Relaxed structures: InGa4P5

In InGa4P5, every Ga atom was replaced by B or Al. Each began in the structure of InGa4P5, and the atoms and the lattice relaxed within its symmetry.

InGa4P5 (R3m), relaxed in SOGGA (VASP):
{"group": "R3m", "cell": {"a": 3.89, "c": 47.83}, "sites": [["Ga", "3a", 0, 0, 0.2009], ["Ga", "3a", 0, 0, 0.5991], ["Ga", "3a", 0, 0, 0.8026], ["Ga", "3a", 0, 0, 0.9974], ["In", "3a", 0, 0, 0.4006], ["P", "3a", 0, 0, 0.0462], ["P", "3a", 0, 0, 0.25], ["P", "3a", 0, 0, 0.4534], ["P", "3a", 0, 0, 0.6482], ["P", "3a", 0, 0, 0.8517]]}

InGa4P5 (R3m), relaxed in r2SCAN+SOC (our DFT code):
{"group": "R3m", "cell": {"a": 3.915, "c": 48.147}, "sites": [["Ga", "3a", 0, 0, 0.2009], ["Ga", "3a", 0, 0, 0.5992], ["Ga", "3a", 0, 0, 0.8026], ["Ga", "3a", 0, 0, 0.9974], ["In", "3a", 0, 0, 0.4005], ["P", "3a", 0, 0, 0.0462], ["P", "3a", 0, 0, 0.25], ["P", "3a", 0, 0, 0.4534], ["P", "3a", 0, 0, 0.6482], ["P", "3a", 0, 0, 0.8517]]}

InGa4P5 (R3m), relaxed in HSEsol (our DFT code):
{"group": "R3m", "cell": {"a": 3.891, "c": 47.828}, "sites": [["Ga", "3a", 0, 0, 0.0025], ["Ga", "3a", 0, 0, 0.1975], ["Ga", "3a", 0, 0, 0.4008], ["Ga", "3a", 0, 0, 0.7991], ["In", "3a", 0, 0, 0.5995], ["P", "3a", 0, 0, 0.1484], ["P", "3a", 0, 0, 0.3517], ["P", "3a", 0, 0, 0.5468], ["P", "3a", 0, 0, 0.75], ["P", "3a", 0, 0, 0.9537]]}

InGa4P5 (R3m), relaxed in rev-vdW-DF2 (CP2K):
{"group": "R3m", "cell": {"a": 3.951, "c": 48.56}, "sites": [["Ga", "3a", 0, 0, 0.201], ["Ga", "3a", 0, 0, 0.5992], ["Ga", "3a", 0, 0, 0.8027], ["Ga", "3a", 0, 0, 0.9972], ["In", "3a", 0, 0, 0.4004], ["P", "3a", 0, 0, 0.0461], ["P", "3a", 0, 0, 0.25], ["P", "3a", 0, 0, 0.4534], ["P", "3a", 0, 0, 0.6482], ["P", "3a", 0, 0, 0.8518]]}

InB4P5 (R3m), unstable to distortion according to a learned potential, relaxed in SOGGA (VASP):
{"group": "R3m", "cell": {"a": 3.153, "c": 46.917}, "sites": [["B", "3a", 0, 0, 0.2056], ["B", "3a", 0, 0, 0.5946], ["B", "3a", 0, 0, 0.8166], ["B", "3a", 0, 0, 0.9837], ["In", "3a", 0, 0, 0.4129], ["P", "3a", 0, 0, 0.0251], ["P", "3a", 0, 0, 0.2473], ["P", "3a", 0, 0, 0.4696], ["P", "3a", 0, 0, 0.6363], ["P", "3a", 0, 0, 0.8584]]}

InB4P5 (R3m), unstable to distortion according to a learned potential, relaxed in r2SCAN+SOC (our DFT code):
{"group": "R3m", "cell": {"a": 3.167, "c": 49.522}, "sites": [["B", "3a", 0, 0, 0.2066], ["B", "3a", 0, 0, 0.593], ["B", "3a", 0, 0, 0.8201], ["B", "3a", 0, 0, 0.9798], ["In", "3a", 0, 0, 0.4197], ["P", "3a", 0, 0, 0.0187], ["P", "3a", 0, 0, 0.2462], ["P", "3a", 0, 0, 0.4735], ["P", "3a", 0, 0, 0.6326], ["P", "3a", 0, 0, 0.8598]]}

InB4P5 (R3m), unstable to distortion according to a learned potential, relaxed in HSE06 (our DFT code):
{"group": "R3m", "cell": {"a": 3.16, "c": 48.125}, "sites": [["B", "3a", 0, 0, 0.0182], ["B", "3a", 0, 0, 0.1817], ["B", "3a", 0, 0, 0.4062], ["B", "3a", 0, 0, 0.7939], ["In", "3a", 0, 0, 0.5836], ["P", "3a", 0, 0, 0.141], ["P", "3a", 0, 0, 0.3655], ["P", "3a", 0, 0, 0.5287], ["P", "3a", 0, 0, 0.7532], ["P", "3a", 0, 0, 0.978]]}

InB4P5 (R3m), unstable to distortion according to a learned potential, relaxed in HSEsol (our DFT code):
{"group": "R3m", "cell": {"a": 3.146, "c": 47.538}, "sites": [["B", "3a", 0, 0, 0.2059], ["B", "3a", 0, 0, 0.5941], ["B", "3a", 0, 0, 0.8176], ["B", "3a", 0, 0, 0.9825], ["In", "3a", 0, 0, 0.4153], ["P", "3a", 0, 0, 0.0231], ["P", "3a", 0, 0, 0.2469], ["P", "3a", 0, 0, 0.4706], ["P", "3a", 0, 0, 0.6351], ["P", "3a", 0, 0, 0.8588]]}

InB4P5 (R3m), unstable to distortion according to a learned potential, relaxed in rev-vdW-DF2 (CP2K):
{"group": "R3m", "cell": {"a": 3.179, "c": 49.295}, "sites": [["B", "3a", 0, 0, 0.0196], ["B", "3a", 0, 0, 0.1803], ["B", "3a", 0, 0, 0.4067], ["B", "3a", 0, 0, 0.7935], ["In", "3a", 0, 0, 0.5819], ["P", "3a", 0, 0, 0.1404], ["P", "3a", 0, 0, 0.3668], ["P", "3a", 0, 0, 0.5271], ["P", "3a", 0, 0, 0.7536], ["P", "3a", 0, 0, 0.9802]]}

InAl4P5 (R3m), relaxed in LDA (VASP):
{"group": "R3m", "cell": {"a": 3.902, "c": 47.839}, "sites": [["Al", "3a", 0, 0, 0.0023], ["Al", "3a", 0, 0, 0.1978], ["Al", "3a", 0, 0, 0.4008], ["Al", "3a", 0, 0, 0.7993], ["In", "3a", 0, 0, 0.5995], ["P", "3a", 0, 0, 0.1485], ["P", "3a", 0, 0, 0.3515], ["P", "3a", 0, 0, 0.5468], ["P", "3a", 0, 0, 0.75], ["P", "3a", 0, 0, 0.9535]]}

InAl4P5 (R3m), relaxed in SOGGA (VASP):
{"group": "R3m", "cell": {"a": 3.914, "c": 47.99}, "sites": [["Al", "3a", 0, 0, 0.2007], ["Al", "3a", 0, 0, 0.5992], ["Al", "3a", 0, 0, 0.8022], ["Al", "3a", 0, 0, 0.9976], ["In", "3a", 0, 0, 0.4005], ["P", "3a", 0, 0, 0.0465], ["P", "3a", 0, 0, 0.25], ["P", "3a", 0, 0, 0.4532], ["P", "3a", 0, 0, 0.6485], ["P", "3a", 0, 0, 0.8515]]}

InAl4P5 (R3m), relaxed in r2SCAN+SOC (our DFT code):
{"group": "R3m", "cell": {"a": 3.931, "c": 48.244}, "sites": [["Al", "3a", 0, 0, 0.0024], ["Al", "3a", 0, 0, 0.1977], ["Al", "3a", 0, 0, 0.4008], ["Al", "3a", 0, 0, 0.7992], ["In", "3a", 0, 0, 0.5995], ["P", "3a", 0, 0, 0.1484], ["P", "3a", 0, 0, 0.3516], ["P", "3a", 0, 0, 0.5467], ["P", "3a", 0, 0, 0.75], ["P", "3a", 0, 0, 0.9537]]}

InAl4P5 (R3m), relaxed in HSEsol (our DFT code):
{"group": "R3m", "cell": {"a": 3.909, "c": 47.939}, "sites": [["Al", "3a", 0, 0, 0.2008], ["Al", "3a", 0, 0, 0.5992], ["Al", "3a", 0, 0, 0.8022], ["Al", "3a", 0, 0, 0.9976], ["In", "3a", 0, 0, 0.4005], ["P", "3a", 0, 0, 0.0465], ["P", "3a", 0, 0, 0.25], ["P", "3a", 0, 0, 0.4532], ["P", "3a", 0, 0, 0.6485], ["P", "3a", 0, 0, 0.8515]]}

InAl4P5 (R3m), relaxed in rev-vdW-DF2 (CP2K):
{"group": "R3m", "cell": {"a": 3.948, "c": 48.492}, "sites": [["Al", "3a", 0, 0, 0.2009], ["Al", "3a", 0, 0, 0.5992], ["Al", "3a", 0, 0, 0.8025], ["Al", "3a", 0, 0, 0.9974], ["In", "3a", 0, 0, 0.4005], ["P", "3a", 0, 0, 0.0461], ["P", "3a", 0, 0, 0.25], ["P", "3a", 0, 0, 0.4536], ["P", "3a", 0, 0, 0.6483], ["P", "3a", 0, 0, 0.8516]]}

InAl4P5 (R3m), held on the lattice of InGa4P5, relaxed in r2SCAN (our DFT code):
{"group": "R3m", "cell": {"a": 3.916, "c": 48.154}, "sites": [["Al", "3a", 0, 0, 0.0025], ["Al", "3a", 0, 0, 0.1976], ["Al", "3a", 0, 0, 0.4008], ["Al", "3a", 0, 0, 0.7992], ["In", "3a", 0, 0, 0.5995], ["P", "3a", 0, 0, 0.1484], ["P", "3a", 0, 0, 0.3516], ["P", "3a", 0, 0, 0.5467], ["P", "3a", 0, 0, 0.75], ["P", "3a", 0, 0, 0.9537]]}

InAl4P5 (R3m), held on the lattice of InGa4P5, relaxed in PBEsol (our DFT code):
{"group": "R3m", "cell": {"a": 3.905, "c": 48.003}, "sites": [["Al", "3a", 0, 0, 0.2008], ["Al", "3a", 0, 0, 0.5992], ["Al", "3a", 0, 0, 0.8023], ["Al", "3a", 0, 0, 0.9976], ["In", "3a", 0, 0, 0.4006], ["P", "3a", 0, 0, 0.0464], ["P", "3a", 0, 0, 0.25], ["P", "3a", 0, 0, 0.4532], ["P", "3a", 0, 0, 0.6484], ["P", "3a", 0, 0, 0.8515]]}

InAl4P5 (R3m), held on the lattice of InGa4P5, relaxed in SOGGA (VASP):
{"group": "R3m", "cell": {"a": 3.89, "c": 47.832}, "sites": [["Al", "3a", 0, 0, 0.2008], ["Al", "3a", 0, 0, 0.5992], ["Al", "3a", 0, 0, 0.8023], ["Al", "3a", 0, 0, 0.9976], ["In", "3a", 0, 0, 0.4006], ["P", "3a", 0, 0, 0.0464], ["P", "3a", 0, 0, 0.25], ["P", "3a", 0, 0, 0.4532], ["P", "3a", 0, 0, 0.6485], ["P", "3a", 0, 0, 0.8515]]}

InAl4P5 (R3m), held on the lattice of InGa4P5, relaxed in r2SCAN+SOC (our DFT code):
{"group": "R3m", "cell": {"a": 3.915, "c": 48.147}, "sites": [["Al", "3a", 0, 0, 0.0025], ["Al", "3a", 0, 0, 0.1976], ["Al", "3a", 0, 0, 0.4008], ["Al", "3a", 0, 0, 0.7992], ["In", "3a", 0, 0, 0.5995], ["P", "3a", 0, 0, 0.1485], ["P", "3a", 0, 0, 0.3516], ["P", "3a", 0, 0, 0.5467], ["P", "3a", 0, 0, 0.75], ["P", "3a", 0, 0, 0.9537]]}

InAl4P5 (R3m), held on the lattice of InGa4P5, relaxed in HSE06 (our DFT code):
{"group": "R3m", "cell": {"a": 3.923, "c": 48.217}, "sites": [["Al", "3a", 0, 0, 0.0024], ["Al", "3a", 0, 0, 0.1976], ["Al", "3a", 0, 0, 0.4008], ["Al", "3a", 0, 0, 0.7992], ["In", "3a", 0, 0, 0.5995], ["P", "3a", 0, 0, 0.1484], ["P", "3a", 0, 0, 0.3516], ["P", "3a", 0, 0, 0.5467], ["P", "3a", 0, 0, 0.75], ["P", "3a", 0, 0, 0.9537]]}

InAl4P5 (R3m), held on the lattice of InGa4P5, relaxed in HSEsol (our DFT code):
{"group": "R3m", "cell": {"a": 3.891, "c": 47.829}, "sites": [["Al", "3a", 0, 0, 0.0024], ["Al", "3a", 0, 0, 0.1977], ["Al", "3a", 0, 0, 0.4007], ["Al", "3a", 0, 0, 0.7992], ["In", "3a", 0, 0, 0.5995], ["P", "3a", 0, 0, 0.1485], ["P", "3a", 0, 0, 0.3515], ["P", "3a", 0, 0, 0.5468], ["P", "3a", 0, 0, 0.75], ["P", "3a", 0, 0, 0.9535]]}

InAl4P5 (R3m), held on the lattice of InGa4P5, relaxed in rev-vdW-DF2 (CP2K):
{"group": "R3m", "cell": {"a": 3.951, "c": 48.56}, "sites": [["Al", "3a", 0, 0, 0.0026], ["Al", "3a", 0, 0, 0.1975], ["Al", "3a", 0, 0, 0.4008], ["Al", "3a", 0, 0, 0.7991], ["In", "3a", 0, 0, 0.5995], ["P", "3a", 0, 0, 0.1484], ["P", "3a", 0, 0, 0.3517], ["P", "3a", 0, 0, 0.5464], ["P", "3a", 0, 0, 0.75], ["P", "3a", 0, 0, 0.9539]]}
